Relaxed structures from a DFT study of B on O's site in Al2O3 (R-3c)

They can include metastable forms and reference structures, such as a clean host or a free molecule. Learned potentials proposed many of the starting structures, and made any amorphous part.

A periodic cell (Al32BO47, charge -2, net moment 1 μB), relaxed in DD-RSH-CAM:
80
Lattice="-4.7595 -8.2436 0 -9.5189 0 0 -4.7595 -2.7479 -8.6638" pbc="T T T"
Al -14.28 -8.241 -8.43
Al -9.533 -8.196 -8.449
Al -11.913 -4.102 -8.394
Al -7.125 -4.107 -8.432
O -8.634 -9.538 -7.739
O -11.087 -2.615 -7.698
O -13.35 -9.614 -7.595
O -15.915 -8.338 -7.57
O -11.191 -8.327 -7.618
O -13.553 -6.765 -7.587
O -8.789 -6.727 -7.589
O -10.975 -5.479 -7.566
O -6.226 -5.499 -7.601
O -13.578 -4.263 -7.619
O -8.776 -4.228 -7.596
O -6.414 -2.61 -7.598
Al -11.909 -6.872 -6.733
Al -7.128 -6.843 -6.73
Al -9.519 -2.76 -6.736
Al -4.734 -2.595 -6.726
Al -11.942 -9.611 -6.268
Al -9.502 -5.516 -6.256
Al -16.579 -9.559 -6.249
Al -14.266 -5.433 -6.236
O -14.885 -9.694 -5.436
O -10.384 -9.634 -5.446
O -12.635 -8.134 -5.421
O -7.859 -8.043 -5.429
O -15.191 -6.86 -5.414
O -10.432 -6.882 -5.419
O -12.617 -5.701 -5.404
O -7.875 -5.61 -5.412
O -5.626 -4.111 -5.387
O -10.126 -4.05 -5.396
B -12.772 -2.749 -5.416
O -8.055 -2.75 -5.416
Al -9.506 -8.309 -4.597
Al -14.261 -8.227 -4.576
Al -11.82 -4.184 -4.584
Al -7.183 -4.132 -4.564
Al -11.888 -6.899 -4.102
Al -7.15 -6.87 -4.1
Al -4.735 -2.903 -4.107
Al -9.519 -2.738 -4.096
O -6.215 -8.261 -3.267
O -11.157 -5.401 -3.262
O -10.985 -8.242 -3.232
O -13.547 -7.012 -3.244
O -8.793 -6.974 -3.245
O -6.433 -5.412 -3.214
O -8.591 -4.127 -3.238
O -6.413 -2.885 -3.235
O -8.777 -1.268 -3.236
O -4.059 -1.233 -3.214
O -3.874 -4.203 -3.095
O -11.085 -2.88 -3.133
Al -9.52 -5.5 -2.402
Al -4.773 -5.545 -2.383
Al -7.125 -1.391 -2.4
Al -2.394 -1.395 -2.438
Al -14.278 -8.269 -1.931
Al -9.519 -8.242 -1.939
Al -11.919 -4.123 -1.926
Al -7.138 -4.127 -1.927
O -12.629 -8.374 -1.093
O -7.866 -8.347 -1.084
O -5.509 -6.764 -1.123
O -10.249 -6.745 -1.102
O -12.808 -5.497 -1.084
O -8.069 -5.497 -1.084
O -10.247 -4.251 -1.067
O -7.866 -2.648 -1.085
O -3.112 -2.622 -1.076
O -10.446 -1.364 -1.073
O -5.686 -1.386 -1.095
O -5.508 -4.232 -1.046
Al -11.918 -6.87 -0.244
Al -7.137 -6.867 -0.242
Al -9.519 -2.751 -0.23
Al -4.759 -2.725 -0.238

A periodic cell (Al32BO47, charge -3), relaxed in DD-RSH-CAM:
80
Lattice="-4.7595 -8.2436 0 -9.5189 0 0 -4.7595 -2.7479 -8.6638" pbc="T T T"
Al -9.533 -8.191 -8.451
Al -14.286 -8.249 -8.426
Al -11.922 -4.094 -8.358
Al -7.122 -4.103 -8.447
O -8.649 -9.531 -7.751
O -13.607 -4.316 -7.686
O -11.056 -2.616 -7.723
O -13.348 -9.616 -7.593
O -15.918 -8.344 -7.554
O -11.191 -8.329 -7.626
O -13.554 -6.787 -7.593
O -8.787 -6.725 -7.59
O -10.978 -5.487 -7.559
O -6.238 -5.509 -7.619
O -8.773 -4.231 -7.601
O -6.408 -2.613 -7.598
Al -11.913 -6.89 -6.733
Al -7.117 -6.838 -6.731
Al -9.523 -2.761 -6.74
Al -4.686 -2.626 -6.731
Al -11.935 -9.626 -6.27
Al -9.494 -5.525 -6.256
Al -14.25 -5.407 -6.24
Al -16.597 -9.557 -6.147
O -14.867 -9.691 -5.43
O -10.402 -9.62 -5.441
O -12.633 -8.15 -5.422
O -7.859 -7.997 -5.425
O -15.182 -6.851 -5.415
O -10.422 -6.892 -5.417
O -12.617 -5.747 -5.409
O -7.873 -5.594 -5.411
O -10.107 -4.054 -5.403
O -5.643 -4.124 -5.394
B -12.791 -2.748 -5.412
O -8.056 -2.75 -5.416
Al -11.836 -4.188 -4.69
Al -9.49 -8.337 -4.594
Al -14.254 -8.219 -4.576
Al -7.175 -4.116 -4.563
Al -11.878 -6.904 -4.101
Al -7.155 -6.851 -4.1
Al -4.686 -2.872 -4.095
Al -9.523 -2.737 -4.092
O -6.218 -8.253 -3.274
O -11.16 -5.396 -3.279
O -10.998 -8.233 -3.215
O -13.546 -7.014 -3.243
O -8.793 -6.951 -3.24
O -6.433 -5.41 -3.207
O -8.588 -4.125 -3.24
O -6.406 -2.882 -3.234
O -8.774 -1.264 -3.231
O -3.891 -4.211 -3.079
O -11.052 -2.879 -3.105
O -4.09 -1.179 -3.145
Al -2.403 -1.404 -2.476
Al -4.774 -5.551 -2.38
Al -9.527 -5.492 -2.407
Al -7.122 -1.394 -2.386
Al -11.922 -4.126 -1.961
Al -14.279 -8.273 -1.929
Al -9.527 -8.227 -1.916
Al -7.136 -4.127 -1.931
O -12.636 -8.375 -1.082
O -7.867 -8.335 -1.068
O -5.513 -6.764 -1.131
O -10.253 -6.734 -1.097
O -12.802 -5.497 -1.084
O -8.068 -5.497 -1.084
O -10.251 -4.262 -1.073
O -7.868 -2.661 -1.101
O -3.118 -2.621 -1.087
O -10.457 -1.361 -1.084
O -5.697 -1.388 -1.082
O -5.513 -4.231 -1.039
Al -9.526 -2.766 -0.253
Al -11.922 -6.868 -0.208
Al -7.136 -6.867 -0.238
Al -4.759 -2.721 -0.24
